Relaxed structures: Zr3In2Al

In Zr3In2Al, every Al atom was replaced by Si, Zn or Ga. Each began in the structure of Zr3In2Al, and the atoms and the lattice relaxed within its symmetry.

Zr3In2Al (P4/mmm), relaxed in AM05 (Quantum ESPRESSO):
{"group": "P4/mmm", "cell": {"a": 3.079, "c": 12.879}, "sites": [["Al", "1d", 0.5, 0.5, 0.5], ["In", "2h", 0.5, 0.5, 0.1718], ["Zr", "1a", 0, 0, 0], ["Zr", "2g", 0, 0, 0.3465]]}

Zr3In2Al (P4/mmm), relaxed in OFR2 (VASP):
{"group": "P4/mmm", "cell": {"a": 3.091, "c": 12.943}, "sites": [["Al", "1d", 0.5, 0.5, 0.5], ["In", "2h", 0.5, 0.5, 0.1717], ["Zr", "1a", 0, 0, 0], ["Zr", "2g", 0, 0, 0.3466]]}

Zr3In2Al (P4/mmm), relaxed in HSEsol (our DFT code):
{"group": "P4/mmm", "cell": {"a": 3.074, "c": 12.942}, "sites": [["Al", "1d", 0.5, 0.5, 0.5], ["In", "2h", 0.5, 0.5, 0.1716], ["Zr", "1a", 0, 0, 0], ["Zr", "2g", 0, 0, 0.3463]]}

Zr3In2Al (P4/mmm), relaxed in LDA (CP2K):
{"group": "P4/mmm", "cell": {"a": 3.054, "c": 12.799}, "sites": [["Al", "1d", 0.5, 0.5, 0.5], ["In", "2h", 0.5, 0.5, 0.1718], ["Zr", "1a", 0, 0, 0], ["Zr", "2g", 0, 0, 0.3465]]}

Zr3In2Si (P4/mmm), relaxed in PBEsol (our DFT code):
{"group": "P4/mmm", "cell": {"a": 3.059, "c": 12.76}, "sites": [["In", "2h", 0.5, 0.5, 0.177], ["Si", "1d", 0.5, 0.5, 0.5], ["Zr", "1a", 0, 0, 0], ["Zr", "2g", 0, 0, 0.3569]]}

Zr3In2Si (P4/mmm), relaxed in r2SCAN+SOC (our DFT code):
{"group": "P4/mmm", "cell": {"a": 3.091, "c": 12.878}, "sites": [["In", "2h", 0.5, 0.5, 0.1771], ["Si", "1d", 0.5, 0.5, 0.5], ["Zr", "1a", 0, 0, 0], ["Zr", "2g", 0, 0, 0.3572]]}

Zr3In2Si (P4/mmm), relaxed in HSE06 (our DFT code):
{"group": "P4/mmm", "cell": {"a": 3.078, "c": 12.907}, "sites": [["In", "2h", 0.5, 0.5, 0.1773], ["Si", "1d", 0.5, 0.5, 0.5], ["Zr", "1a", 0, 0, 0], ["Zr", "2g", 0, 0, 0.3573]]}

Zr3In2Si (P4/mmm), relaxed in HSEsol (our DFT code):
{"group": "P4/mmm", "cell": {"a": 3.051, "c": 12.799}, "sites": [["In", "2h", 0.5, 0.5, 0.177], ["Si", "1d", 0.5, 0.5, 0.5], ["Zr", "1a", 0, 0, 0], ["Zr", "2g", 0, 0, 0.3566]]}

Zr3In2Si (P4/mmm), relaxed in LDA (CP2K):
{"group": "P4/mmm", "cell": {"a": 3.035, "c": 12.651}, "sites": [["In", "2h", 0.5, 0.5, 0.1768], ["Si", "1d", 0.5, 0.5, 0.5], ["Zr", "1a", 0, 0, 0], ["Zr", "2g", 0, 0, 0.3564]]}

Zr3In2Zn (P4/mmm), relaxed in r2SCAN+SOC (our DFT code):
{"group": "P4/mmm", "cell": {"a": 3.119, "c": 12.77}, "sites": [["In", "2h", 0.5, 0.5, 0.1749], ["Zn", "1d", 0.5, 0.5, 0.5], ["Zr", "1a", 0, 0, 0], ["Zr", "2g", 0, 0, 0.3526]]}

Zr3In2Zn (P4/mmm), relaxed in HSE06 (our DFT code):
{"group": "P4/mmm", "cell": {"a": 3.119, "c": 12.764}, "sites": [["In", "2h", 0.5, 0.5, 0.1746], ["Zn", "1d", 0.5, 0.5, 0.5], ["Zr", "1a", 0, 0, 0], ["Zr", "2g", 0, 0, 0.3519]]}

Zr3In2Zn (P4/mmm), relaxed in HSEsol (our DFT code):
{"group": "P4/mmm", "cell": {"a": 3.09, "c": 12.634}, "sites": [["In", "2h", 0.5, 0.5, 0.1747], ["Zn", "1d", 0.5, 0.5, 0.5], ["Zr", "1a", 0, 0, 0], ["Zr", "2g", 0, 0, 0.352]]}

Zr3In2Zn (P4/mmm), relaxed in LDA (CP2K):
{"group": "P4/mmm", "cell": {"a": 3.058, "c": 12.532}, "sites": [["In", "2h", 0.5, 0.5, 0.1749], ["Zn", "1d", 0.5, 0.5, 0.5], ["Zr", "1a", 0, 0, 0], ["Zr", "2g", 0, 0, 0.3526]]}

Zr3In2Ga (P4/mmm), relaxed in AM05 (Quantum ESPRESSO):
{"group": "P4/mmm", "cell": {"a": 3.079, "c": 12.734}, "sites": [["Ga", "1d", 0.5, 0.5, 0.5], ["In", "2h", 0.5, 0.5, 0.1738], ["Zr", "1a", 0, 0, 0], ["Zr", "2g", 0, 0, 0.3503]]}

Zr3In2Ga (P4/mmm), relaxed in OFR2 (VASP):
{"group": "P4/mmm", "cell": {"a": 3.092, "c": 12.8}, "sites": [["Ga", "1d", 0.5, 0.5, 0.5], ["In", "2h", 0.5, 0.5, 0.1737], ["Zr", "1a", 0, 0, 0], ["Zr", "2g", 0, 0, 0.3504]]}

Zr3In2Ga (P4/mmm), relaxed in r2SCAN+SOC (our DFT code):
{"group": "P4/mmm", "cell": {"a": 3.115, "c": 12.888}, "sites": [["Ga", "1d", 0.5, 0.5, 0.5], ["In", "2h", 0.5, 0.5, 0.1736], ["Zr", "1a", 0, 0, 0], ["Zr", "2g", 0, 0, 0.3505]]}

Zr3In2Ga (P4/mmm), relaxed in HSEsol (our DFT code):
{"group": "P4/mmm", "cell": {"a": 3.075, "c": 12.803}, "sites": [["Ga", "1d", 0.5, 0.5, 0.5], ["In", "2h", 0.5, 0.5, 0.1734], ["Zr", "1a", 0, 0, 0], ["Zr", "2g", 0, 0, 0.35]]}

Zr3In2Ga (P4/mmm), relaxed in LDA (CP2K):
{"group": "P4/mmm", "cell": {"a": 3.057, "c": 12.647}, "sites": [["Ga", "1d", 0.5, 0.5, 0.5], ["In", "2h", 0.5, 0.5, 0.1737], ["Zr", "1a", 0, 0, 0], ["Zr", "2g", 0, 0, 0.3503]]}

Zr3In2Si (P4/mmm), held on the lattice of Zr3In2Al, relaxed in r2SCAN (our DFT code):
{"group": "P4/mmm", "cell": {"a": 3.113, "c": 13.032}, "sites": [["In", "2h", 0.5, 0.5, 0.1775], ["Si", "1d", 0.5, 0.5, 0.5], ["Zr", "1a", 0, 0, 0], ["Zr", "2g", 0, 0, 0.3581]]}

Zr3In2Si (P4/mmm), held on the lattice of Zr3In2Al, relaxed in PBEsol (our DFT code):
{"group": "P4/mmm", "cell": {"a": 3.085, "c": 12.884}, "sites": [["In", "2h", 0.5, 0.5, 0.1773], ["Si", "1d", 0.5, 0.5, 0.5], ["Zr", "1a", 0, 0, 0], ["Zr", "2g", 0, 0, 0.3577]]}

Zr3In2Si (P4/mmm), held on the lattice of Zr3In2Al, relaxed in r2SCAN+SOC (our DFT code):
{"group": "P4/mmm", "cell": {"a": 3.112, "c": 13.034}, "sites": [["In", "2h", 0.5, 0.5, 0.1775], ["Si", "1d", 0.5, 0.5, 0.5], ["Zr", "1a", 0, 0, 0], ["Zr", "2g", 0, 0, 0.358]]}

Zr3In2Si (P4/mmm), held on the lattice of Zr3In2Al, relaxed in HSE06 (our DFT code):
{"group": "P4/mmm", "cell": {"a": 3.102, "c": 13.053}, "sites": [["In", "2h", 0.5, 0.5, 0.1776], ["Si", "1d", 0.5, 0.5, 0.5], ["Zr", "1a", 0, 0, 0], ["Zr", "2g", 0, 0, 0.358]]}

Zr3In2Si (P4/mmm), held on the lattice of Zr3In2Al, relaxed in HSEsol (our DFT code):
{"group": "P4/mmm", "cell": {"a": 3.075, "c": 12.942}, "sites": [["In", "2h", 0.5, 0.5, 0.1772], ["Si", "1d", 0.5, 0.5, 0.5], ["Zr", "1a", 0, 0, 0], ["Zr", "2g", 0, 0, 0.3572]]}

Zr3In2Si (P4/mmm), held on the lattice of Zr3In2Al, relaxed in LDA (CP2K):
{"group": "P4/mmm", "cell": {"a": 3.054, "c": 12.798}, "sites": [["In", "2h", 0.5, 0.5, 0.1771], ["Si", "1d", 0.5, 0.5, 0.5], ["Zr", "1a", 0, 0, 0], ["Zr", "2g", 0, 0, 0.3571]]}
